Relaxed structures: BaTiO3

One point defect at a time was put into BaTiO3: O vacancy; Ba vacancy. The perfect cell has 35 atoms. Its lattice was held, and the atoms relaxed.

A neutral Ba vacancy in BaTiO3 (R3m), 35-atom cell, spin-polarized, relaxed in PBE (Quantum ESPRESSO):
{"group": "R3", "cell": {"a": 15.156, "c": 7.071}, "sites": [["Ba", "9b", 0.0465, 0.8086, 0.6698], ["Ba", "9b", 0.1429, 0.4297, 0.9996], ["O", "9b", 0.0021, 0.5027, 0.9805], ["O", "9b", 0.0189, 0.4047, 0.3126], ["O", "9b", 0.0251, 0.9023, 0.3288], ["O", "9b", 0.0706, 0.2169, 0.9856], ["O", "9b", 0.073, 0.7109, 0.9778], ["O", "9b", 0.1188, 0.0235, 0.6501], ["O", "9b", 0.1902, 0.7401, 0.6525], ["Ti", "3a", 0, 0, 0.5242], ["Ti", "9b", 0.0465, 0.8152, 0.1815], ["Ti", "9b", 0.1485, 0.4353, 0.5179]]}
